Relaxed structures: TiS2

In TiS2, a fraction x of the Ti atoms was replaced by Nb. Every composition used one cell of 12 atoms with 4 of these sites, and the atoms and the lattice relaxed.

TiS2 (P-3m1), relaxed in optPBE-vdW (VASP):
{"group": "P-3m1", "cell": {"a": 3.431, "c": 5.866}, "sites": [["S", "2d", "1/3", "2/3", 0.2426], ["Ti", "1a", 0, 0, 0]]}

Ti3NbS8 (P-3m1), relaxed in rev-vdW-DF2 (VASP):
{"group": "P-3m1", "cell": {"a": 6.749, "c": 5.704}, "sites": [["Nb", "1a", 0, 0, 0], ["S", "2d", "1/3", "2/3", 0.251], ["S", "6i", 0.1686, 0.3372, 0.7424], ["Ti", "3e", 0, 0.5, 0]]}

Ti3NbS8 (P-3m1), relaxed in optPBE-vdW (VASP):
{"group": "P-3m1", "cell": {"a": 6.84, "c": 5.909}, "sites": [["Nb", "1a", 0, 0, 0], ["S", "2d", "1/3", "2/3", 0.2418], ["S", "6i", 0.1684, 0.3367, 0.752], ["Ti", "3e", 0, 0.5, 0]]}

Ti3NbS8 (P-3m1), relaxed in LDA (SIESTA):
{"group": "P-3m1", "cell": {"a": 6.638, "c": 5.512}, "sites": [["Nb", "1a", 0, 0, 0], ["S", "2d", "1/3", "2/3", 0.2597], ["S", "6i", 0.1689, 0.3379, 0.7334], ["Ti", "3e", 0, 0.5, 0]]}

TiNbS4 (P2/m), relaxed in r2SCAN+D3(BJ) (VASP):
{"group": "P2/m", "cell": {"a": 5.785, "b": 3.375, "c": 5.863, "beta": 90.21}, "sites": [["Nb", "1a", 0, 0, 0], ["S", "2m", 0.251, 0, 0.3376], ["S", "2n", 0.2573, 0.5, 0.8291], ["Ti", "1f", 0, 0.5, 0.5]]}

TiNbS4 (P2/m), relaxed in rev-vdW-DF2 (VASP):
{"group": "P2/m", "cell": {"a": 5.757, "b": 3.361, "c": 5.832, "beta": 90.15}, "sites": [["Nb", "1a", 0, 0, 0], ["S", "2m", 0.2557, 0, 0.3377], ["S", "2n", 0.2624, 0.5, 0.829], ["Ti", "1f", 0, 0.5, 0.5]]}

TiNbS4 (P2/m), relaxed in optPBE-vdW (VASP):
{"group": "P2/m", "cell": {"a": 5.911, "b": 3.404, "c": 5.96, "beta": 90.2}, "sites": [["Nb", "1a", 0, 0, 0], ["S", "2m", 0.3374, 0, 0.2465], ["S", "2n", 0.1706, 0.5, 0.7472], ["Ti", "1e", 0.5, 0.5, 0]]}

TiNbS4 (P2/m), relaxed in LDA (SIESTA):
{"group": "P2/m", "cell": {"a": 5.574, "b": 3.311, "c": 5.744, "beta": 90.1}, "sites": [["Nb", "1a", 0, 0, 0], ["S", "2m", 0.2638, 0, 0.3382], ["S", "2n", 0.2707, 0.5, 0.8284], ["Ti", "1f", 0, 0.5, 0.5]]}

TiNb3S8 (P-3m1), relaxed in rev-vdW-DF2 (VASP):
{"group": "P-3m1", "cell": {"a": 6.712, "c": 5.819}, "sites": [["Nb", "3e", 0, 0.5, 0], ["S", "2d", "1/3", "2/3", 0.2668], ["S", "6i", 0.1642, 0.3285, 0.7402], ["Ti", "1a", 0, 0, 0]]}

TiNb3S8 (P-3m1), relaxed in optPBE-vdW (VASP):
{"group": "P-3m1", "cell": {"a": 6.798, "c": 6.03}, "sites": [["Nb", "3e", 0, 0.5, 0], ["S", "2d", "1/3", "2/3", 0.7434], ["S", "6i", 0.1644, 0.3288, 0.2501], ["Ti", "1a", 0, 0, 0]]}

TiNb3S8 (P-3m1), relaxed in LDA (SIESTA):
{"group": "P-3m1", "cell": {"a": 6.618, "c": 5.62}, "sites": [["Nb", "3e", 0, 0.5, 0], ["S", "2d", "1/3", "2/3", 0.2754], ["S", "6i", 0.1641, 0.3282, 0.7316], ["Ti", "1a", 0, 0, 0]]}
